Relaxed structures from a DFT study of Ta on In's site in ZnInGaO4 (R3m)

They can include metastable forms and reference structures, such as a clean host or a free molecule. Learned potentials proposed many of the starting structures, and made any amorphous part.

A periodic cell (Ga9In8O36TaZn9, charge +2), relaxed in r2SCAN:
63
Lattice="-4.966 -8.6013 0 4.966 -8.6013 0 -1.6553 -4.7785 8.5883" pbc="T T T"
Zn -3.294 -5.73 0.02
Zn -1.651 -2.884 0.02
Zn 0.007 -11.472 0.057
O 0.009 -15.267 0.504
O -1.664 -12.434 0.545
O -3.29 -9.57 0.521
O 3.294 -9.577 0.505
O 0.004 -9.546 0.545
O 1.658 -6.693 0.549
O 1.673 -12.436 0.578
O -1.655 -6.686 0.573
O -0.004 -3.827 0.573
O -0.002 -17.2 2.404
Ga 0 -15.304 2.465
Ga -1.651 -12.422 2.51
Ga 1.655 -12.422 2.531
O 0.002 -11.469 2.482
Ga -3.32 -9.551 2.469
Ga 0.002 -9.561 2.511
Ga 3.322 -9.549 2.466
Ga -1.661 -6.695 2.543
Ga 1.665 -6.695 2.524
Ga 0.002 -3.814 2.543
O -1.634 -14.347 2.552
O 1.636 -14.35 2.578
O -3.307 -11.45 2.565
O 3.314 -11.443 2.575
O -1.668 -8.612 2.563
O 1.676 -8.613 2.554
O 0.004 -5.736 2.575
O -1.496 -18.062 4.499
O -0.004 -15.477 4.498
O -3.275 -15.312 4.515
O -4.965 -12.39 4.524
O -1.634 -12.416 4.466
O 1.642 -12.414 4.476
O 0.003 -9.579 4.466
O -3.466 -9.467 4.492
O -1.684 -6.708 4.525
In -1.667 -14.309 5.514
In 1.666 -14.31 5.518
In -3.29 -11.486 5.507
In -0.001 -11.468 5.544
In 3.297 -11.488 5.519
In -1.63 -8.611 5.507
In 1.629 -8.604 5.513
Ta -0.005 -17.198 5.588
In 0.004 -5.734 5.563
O -1.497 -16.337 6.61
O -3.301 -13.368 6.601
O -0.003 -13.426 6.56
O -1.696 -10.488 6.577
O 1.693 -10.486 6.561
O -4.956 -10.331 6.593
O -3.464 -7.743 6.595
O -0.005 -7.658 6.6
O -1.662 -4.774 6.604
Zn -0.003 -13.38 8.547
Zn 1.653 -10.51 8.548
Zn -3.304 -13.373 8.568
Zn -1.656 -10.514 8.575
Zn -0.003 -7.656 8.567
Zn -1.649 -4.783 8.573

A periodic cell (Ga9In8O36TaZn9, charge +2), relaxed in r2SCAN:
63
Lattice="-4.966 -8.6013 0 4.966 -8.6013 0 -1.6553 -4.7785 8.5883" pbc="T T T"
Zn -3.313 -11.47 0.013
Zn -1.656 -8.601 0.013
O 0.025 -15.316 0.511
O -1.637 -12.419 0.527
O 0.003 -9.58 0.527
O 3.343 -9.571 0.509
O -1.677 -6.673 0.546
O -0.026 -3.815 0.546
O 1.664 -12.433 0.565
O -3.351 -9.535 0.556
O 1.652 -6.691 0.554
Ga 0.007 -15.271 2.442
Ga 3.297 -9.573 2.441
O -1.636 -14.342 2.502
Ga -1.643 -12.422 2.512
Ga 1.651 -12.422 2.522
O -3.304 -11.462 2.51
O 0.001 -11.469 2.523
Ga -3.296 -9.565 2.471
Ga 0.004 -9.569 2.511
O -1.657 -8.61 2.51
O 1.67 -8.616 2.502
Ga -1.665 -6.692 2.522
Ga 1.663 -6.695 2.526
Ga -0.004 -3.813 2.522
O 1.641 -14.342 2.561
O 3.309 -11.453 2.56
O -0.001 -5.733 2.559
O -0.006 -17.199 2.725
O -1.597 -18.106 4.483
O -0.015 -15.37 4.483
O -3.268 -15.316 4.502
O -4.952 -12.381 4.503
O -1.663 -12.432 4.476
O 1.651 -12.42 4.474
O -3.373 -9.52 4.484
O 0.004 -9.547 4.476
O -1.685 -6.724 4.503
Ta -0.005 -17.201 5.269
In 1.662 -14.312 5.527
In -0.003 -11.466 5.516
In 3.295 -11.484 5.529
In 0.005 -5.736 5.503
In -1.672 -14.309 5.574
In -3.294 -11.493 5.567
In -1.623 -8.604 5.567
In 1.624 -8.6 5.574
O -1.464 -16.356 6.516
O -4.968 -10.29 6.505
O -3.505 -7.754 6.504
O -3.331 -13.388 6.629
O 0.005 -13.404 6.584
O -1.677 -10.5 6.595
O 1.679 -10.504 6.585
O -0.003 -7.622 6.629
O -1.647 -4.782 6.567
Zn -1.626 -16.268 8.538
Zn -4.954 -10.48 8.516
Zn -3.336 -7.678 8.516
Zn -1.652 -4.782 8.498
Zn -0.006 -13.378 8.565
Zn -1.658 -10.514 8.583
Zn 1.647 -10.513 8.565

A periodic cell (Ga25In24O100TaZn25, charge +2), relaxed in r2SCAN:
175
Lattice="-8.2766 -4.7785 8.5883 0 9.557 8.5883 -8.2766 4.7785 -8.5883" pbc="T T T"
O -8.274 4.778 -6.155
Ga -9.914 3.831 -6.12
Ga -6.633 3.831 -6.117
Ga -8.273 6.672 -6.12
O -9.767 3.917 -4.083
O -6.781 3.916 -4.084
O -8.275 6.501 -4.083
In -13.25 1.906 -3.06
In -9.945 1.891 -3.056
In -6.603 1.891 -3.058
In -3.299 1.906 -3.06
In -11.611 4.775 -3.057
In -4.938 4.775 -3.057
In -9.94 7.67 -3.057
In -6.609 7.669 -3.056
In -8.275 10.523 -3.06
Ta -8.277 4.78 -2.985
O -11.541 2.893 -2.015
O -5.007 2.892 -2.014
O -8.273 3.059 -1.983
O -9.763 5.637 -1.979
O -6.785 5.637 -1.982
O -8.275 8.549 -2.015
Zn -11.593 2.862 -0.02
Zn -4.957 2.863 -0.019
Zn -8.274 8.61 -0.019
Zn -8.274 2.869 0.05
Zn -9.928 5.733 0.059
Zn -6.621 5.733 0.05
O -9.936 1.92 0.545
O -6.614 1.919 0.545
O -11.582 4.769 0.545
O -4.968 4.77 0.545
O -9.92 7.647 0.545
O -6.629 7.646 0.545
O -13.247 1.908 0.559
O -3.302 1.907 0.56
O -8.273 4.777 0.574
O -8.275 10.52 0.56
Ga -11.588 -0.958 2.519
Ga -8.274 -0.956 2.522
Ga -4.96 -0.958 2.519
O -9.936 0.002 2.502
O -6.612 0.002 2.503
Ga -13.255 1.903 2.529
Ga -9.936 1.909 2.53
Ga -6.612 1.909 2.53
Ga -3.293 1.903 2.529
O -11.606 2.854 2.525
O -8.274 2.861 2.507
O -4.942 2.855 2.524
Ga -14.899 4.776 2.519
Ga -11.59 4.773 2.531
Ga -8.274 4.778 2.547
Ga -4.958 4.773 2.53
Ga -1.649 4.776 2.519
O -13.241 5.727 2.503
O -9.934 5.736 2.503
O -6.614 5.737 2.507
O -3.307 5.727 2.503
Ga -13.24 7.645 2.522
Ga -3.308 7.645 2.522
Ga -9.928 7.652 2.531
Ga -6.621 7.652 2.53
O -11.579 8.605 2.503
O -8.274 8.625 2.525
O -4.969 8.605 2.502
Ga -11.585 10.516 2.519
Ga -8.274 10.529 2.529
Ga -4.964 10.516 2.519
O -13.267 -0.011 2.556
O -3.28 -0.012 2.555
O -14.918 2.848 2.555
O -1.629 2.848 2.555
O -9.925 11.498 2.555
O -6.623 11.497 2.556
O -11.591 -0.958 4.471
O -4.958 -0.957 4.471
O -8.275 -0.95 4.471
O -13.282 1.888 4.514
O -9.938 1.912 4.482
O -6.611 1.912 4.482
O -3.267 1.887 4.514
O -14.901 4.774 4.471
O -11.588 4.772 4.482
O -8.276 4.779 4.484
O -4.961 4.771 4.482
O -1.649 4.774 4.471
O -13.236 7.643 4.471
O -3.314 7.643 4.471
O -9.926 7.651 4.482
O -6.624 7.652 4.482
O -11.584 10.519 4.471
O -4.965 10.518 4.471
O -8.275 10.56 4.514
In -8.275 -2.867 5.526
In -9.924 0.003 5.547
In -6.626 0.004 5.547
In -13.235 5.737 5.547
In -3.316 5.738 5.547
In -14.897 8.601 5.526
In -11.585 8.594 5.547
In -4.964 8.594 5.547
In -1.653 8.602 5.527
In -11.579 2.871 5.566
In -8.274 2.866 5.56
In -4.971 2.871 5.566
In -9.931 5.734 5.562
In -6.619 5.734 5.56
In -8.275 8.594 5.566
O -9.939 -1.91 6.592
O -6.61 -1.91 6.591
O -11.604 0.951 6.613
O -8.275 0.952 6.615
O -4.945 0.951 6.614
O -13.254 3.81 6.614
O -9.93 3.823 6.617
O -6.62 3.823 6.617
O -3.295 3.809 6.614
O -14.9 6.682 6.591
O -11.589 6.692 6.615
O -8.274 6.69 6.617
O -4.961 6.692 6.616
O -1.65 6.681 6.591
O -13.235 9.564 6.591
O -9.925 9.575 6.614
O -6.625 9.575 6.613
O -3.314 9.564 6.592
Zn -9.933 -1.912 8.552
Zn -6.616 -1.912 8.552
Zn -11.577 0.956 8.588
Zn -8.274 0.952 8.584
Zn -4.972 0.956 8.589
Zn -13.236 3.829 8.589
Zn -9.927 3.825 8.587
Zn -6.622 3.824 8.586
Zn -3.313 3.829 8.589
Zn -14.898 6.688 8.553
Zn -11.589 6.692 8.584
Zn -8.275 6.687 8.586
Zn -4.961 6.692 8.584
Zn -1.652 6.687 8.552
Zn -13.24 9.559 8.552
Zn -9.933 9.55 8.589
Zn -6.616 9.55 8.588
Zn -3.31 9.559 8.553
O -8.274 -2.861 9.109
O -9.931 -0.019 9.146
O -6.618 -0.019 9.146
O -11.588 2.865 9.142
O -8.274 2.861 9.142
O -4.96 2.865 9.142
O -13.258 5.743 9.147
O -9.936 5.738 9.142
O -6.614 5.737 9.142
O -3.292 5.742 9.147
O -14.891 8.598 9.111
O -11.601 8.612 9.146
O -8.274 8.605 9.142
O -4.949 8.611 9.147
O -1.658 8.598 9.109
O -8.274 0.951 11.094
Ga -8.274 2.867 11.107
O -9.931 3.821 11.091
O -6.616 3.821 11.09
Ga -9.929 5.734 11.107
Ga -6.62 5.733 11.107
O -11.589 6.692 11.093
O -8.274 6.692 11.091
O -4.959 6.691 11.094
O -8.275 2.866 13.053
O -9.931 5.735 13.053
O -6.619 5.735 13.053
O -8.274 4.778 15.173
Zn -8.274 4.778 17.125

A periodic cell (Ga9In8O36TaZn9, charge +2), relaxed in HSE06:
63
Lattice="-4.966 -8.6013 0 4.966 -8.6013 0 -1.6553 -4.7785 8.5883" pbc="T T T"
Zn -3.297 -5.726 0.02
Zn -1.656 -2.883 0.02
Zn 0.01 -11.474 0.056
O 0.006 -15.268 0.51
O -1.662 -12.431 0.549
O -3.294 -9.567 0.526
O 3.294 -9.575 0.511
O 0.003 -9.548 0.549
O 1.673 -12.435 0.589
O -1.657 -6.685 0.575
O 1.655 -6.691 0.552
O -0.004 -3.825 0.574
O -0.001 -17.202 2.412
Ga 0 -15.305 2.465
Ga -1.651 -12.425 2.51
Ga 1.656 -12.424 2.534
O 0.002 -11.469 2.489
Ga -3.319 -9.552 2.47
Ga 0.003 -9.56 2.51
Ga 3.324 -9.549 2.466
Ga -1.658 -6.697 2.54
Ga 1.668 -6.697 2.524
Ga 0.005 -3.816 2.54
O 1.638 -14.353 2.576
O -1.633 -14.35 2.558
O -3.306 -11.45 2.568
O 3.317 -11.444 2.574
O -1.668 -8.613 2.567
O 1.679 -8.613 2.56
O 0.008 -5.738 2.582
O -1.49 -18.06 4.504
O -0.003 -15.483 4.504
O -3.274 -15.312 4.523
O -4.965 -12.389 4.526
O -1.64 -12.419 4.467
O 1.647 -12.418 4.478
O 0.003 -9.573 4.467
O -3.472 -9.463 4.5
O -1.685 -6.709 4.526
In -1.661 -14.313 5.515
In 1.661 -14.316 5.519
In -3.29 -11.48 5.507
In -0.002 -11.467 5.532
In 3.298 -11.482 5.52
In -1.634 -8.613 5.508
In 1.634 -8.607 5.514
Ta -0.005 -17.198 5.585
In 0.002 -5.735 5.566
O -0.003 -13.419 6.55
O -1.485 -16.344 6.598
O -3.3 -13.367 6.59
O -1.692 -10.491 6.564
O 1.688 -10.489 6.55
O -4.957 -10.318 6.583
O -3.475 -7.75 6.584
O -0.004 -7.659 6.589
O -1.665 -4.772 6.59
Zn -0.006 -13.379 8.547
Zn 1.651 -10.508 8.548
Zn -3.306 -13.373 8.567
Zn -1.66 -10.511 8.573
Zn -0.004 -7.654 8.566
Zn -1.653 -4.78 8.57

A periodic cell (Ga9In8O36TaZn9, charge +1, net moment 1 μB), relaxed in HSE06:
63
Lattice="-4.966 -8.6013 0 4.966 -8.6013 0 -1.6553 -4.7785 8.5883" pbc="T T T"
Zn -3.296 -5.726 0.017
Zn -1.655 -2.884 0.018
Zn 0.011 -11.475 0.059
O 0.009 -15.267 0.508
O -1.662 -12.432 0.549
O -3.291 -9.569 0.524
O 3.294 -9.577 0.508
O 0.003 -9.548 0.548
O 1.675 -12.437 0.588
O -1.659 -6.687 0.574
O 1.657 -6.692 0.553
O -0.004 -3.822 0.574
O -0.002 -17.201 2.397
Ga -0.001 -15.306 2.466
Ga -1.651 -12.424 2.512
Ga 1.654 -12.423 2.537
O 0.001 -11.468 2.481
Ga -3.32 -9.551 2.471
Ga 0.003 -9.56 2.512
Ga 3.323 -9.548 2.466
Ga -1.66 -6.696 2.541
Ga 1.666 -6.695 2.526
Ga 0.003 -3.815 2.541
O 1.633 -14.351 2.576
O -1.633 -14.348 2.555
O -3.307 -11.449 2.565
O 3.314 -11.441 2.574
O -1.67 -8.613 2.564
O 1.678 -8.614 2.556
O 0.004 -5.736 2.572
O -1.486 -18.055 4.498
O -0.005 -15.489 4.498
O -3.277 -15.31 4.518
O -4.966 -12.389 4.524
O -1.638 -12.418 4.468
O 1.645 -12.417 4.48
O 0.003 -9.575 4.468
O -3.475 -9.461 4.493
O -1.686 -6.707 4.524
In -1.661 -14.314 5.517
In 1.661 -14.318 5.522
In -3.289 -11.478 5.51
In -0.001 -11.467 5.548
In 3.298 -11.48 5.523
In -1.635 -8.614 5.511
In 1.635 -8.606 5.516
Ta -0.007 -17.197 5.591
In 0.002 -5.734 5.569
O -1.481 -16.347 6.607
O -3.299 -13.368 6.59
O 0 -13.424 6.554
O -1.691 -10.491 6.571
O 1.694 -10.488 6.554
O -4.953 -10.315 6.588
O -3.475 -7.754 6.588
O -0.003 -7.66 6.59
O -1.664 -4.772 6.593
Zn -0.006 -13.379 8.546
Zn 1.651 -10.509 8.547
Zn -3.305 -13.373 8.563
Zn -1.66 -10.511 8.574
Zn -0.003 -7.655 8.563
Zn -1.652 -4.781 8.571

A periodic cell (Ga9In8O36TaZn9, charge +2), relaxed in DD-RSH-CAM:
63
Lattice="-4.966 -8.6013 0 4.966 -8.6013 0 -1.6553 -4.7785 8.5883" pbc="T T T"
Zn -3.298 -5.723 0.027
Zn -1.659 -2.884 0.027
Zn 0.013 -11.476 0.066
O 0.007 -15.269 0.522
O -3.295 -9.566 0.537
O 3.295 -9.574 0.522
O -1.661 -12.432 0.562
O 1.673 -12.435 0.604
O 0.004 -9.549 0.561
O -1.657 -6.685 0.586
O 1.656 -6.691 0.563
O -0.004 -3.824 0.586
O -0.001 -17.202 2.415
Ga 0 -15.307 2.468
Ga -1.651 -12.425 2.513
Ga 1.656 -12.424 2.54
O 0.002 -11.469 2.492
Ga -3.32 -9.551 2.472
Ga 0.003 -9.56 2.513
Ga 3.325 -9.549 2.468
Ga -1.659 -6.697 2.544
Ga 1.668 -6.697 2.528
Ga 0.005 -3.816 2.544
O -1.633 -14.35 2.557
O 1.637 -14.354 2.574
O -3.307 -11.449 2.566
O 3.317 -11.443 2.573
O -1.669 -8.613 2.565
O 1.68 -8.613 2.558
O 0.007 -5.738 2.581
O -1.491 -18.06 4.505
O -0.003 -15.483 4.505
O -3.273 -15.313 4.523
O -4.965 -12.388 4.526
O -1.642 -12.419 4.466
O 1.648 -12.419 4.477
O 0.002 -9.57 4.466
O -3.472 -9.464 4.5
O -1.686 -6.709 4.526
In -1.662 -14.311 5.508
In 1.662 -14.314 5.512
In -3.29 -11.481 5.501
In -0.002 -11.467 5.52
In 3.297 -11.483 5.513
In -1.633 -8.613 5.502
In 1.632 -8.607 5.507
Ta -0.005 -17.199 5.576
In 0.002 -5.734 5.559
O -0.003 -13.417 6.536
O 1.686 -10.49 6.536
O -1.48 -16.347 6.585
O -3.3 -13.368 6.579
O -1.691 -10.491 6.55
O -4.958 -10.313 6.572
O -3.48 -7.752 6.572
O -0.004 -7.659 6.579
O -1.665 -4.772 6.58
Zn -3.305 -13.373 8.571
Zn -0.006 -13.38 8.55
Zn -1.66 -10.51 8.577
Zn 1.652 -10.508 8.551
Zn -0.003 -7.654 8.571
Zn -1.653 -4.78 8.575

A periodic cell (Ga9In8O36TaZn9, charge +1, net moment 1 μB), relaxed in DD-RSH-CAM:
63
Lattice="-4.966 -8.6013 0 4.966 -8.6013 0 -1.6553 -4.7785 8.5883" pbc="T T T"
Zn -3.297 -5.722 0.025
Zn -1.659 -2.885 0.026
Zn 0.014 -11.476 0.07
O 0.009 -15.267 0.519
O -3.292 -9.568 0.533
O 3.294 -9.577 0.519
O -1.662 -12.432 0.562
O 1.675 -12.436 0.604
O 0.003 -9.548 0.561
O -1.66 -6.686 0.586
O 1.658 -6.692 0.565
O -0.005 -3.821 0.586
O -0.002 -17.201 2.4
Ga -0.001 -15.307 2.468
Ga -1.651 -12.424 2.516
Ga 1.654 -12.423 2.543
O 0.001 -11.468 2.486
Ga -3.321 -9.55 2.471
Ga 0.003 -9.56 2.516
Ga 3.324 -9.547 2.468
Ga -1.661 -6.696 2.546
Ga 1.666 -6.696 2.531
Ga 0.003 -3.814 2.546
O 1.632 -14.352 2.574
O -1.632 -14.349 2.553
O -3.307 -11.447 2.562
O 3.314 -11.439 2.572
O -1.671 -8.613 2.561
O 1.679 -8.615 2.554
O 0.004 -5.736 2.571
O -1.486 -18.056 4.498
O -0.005 -15.489 4.498
O -3.275 -15.311 4.519
O -4.966 -12.388 4.524
O -1.641 -12.419 4.467
O 1.647 -12.419 4.48
O 0.003 -9.572 4.467
O -3.474 -9.462 4.492
O -1.687 -6.708 4.525
In -1.66 -14.313 5.511
In 1.662 -14.317 5.517
In -3.289 -11.479 5.505
In -0.001 -11.467 5.535
In 3.297 -11.482 5.518
In -1.634 -8.614 5.505
In 1.634 -8.607 5.51
Ta -0.005 -17.198 5.581
In 0.002 -5.735 5.562
O 0 -13.422 6.539
O 1.692 -10.49 6.54
O -1.474 -16.351 6.595
O -3.299 -13.368 6.578
O -1.689 -10.492 6.556
O -4.954 -10.31 6.576
O -3.48 -7.757 6.577
O -0.003 -7.661 6.578
O -1.663 -4.773 6.581
Zn -0.006 -13.38 8.548
Zn 1.652 -10.508 8.548
Zn -3.304 -13.373 8.566
Zn -1.66 -10.51 8.578
Zn -0.003 -7.655 8.566
Zn -1.652 -4.78 8.574
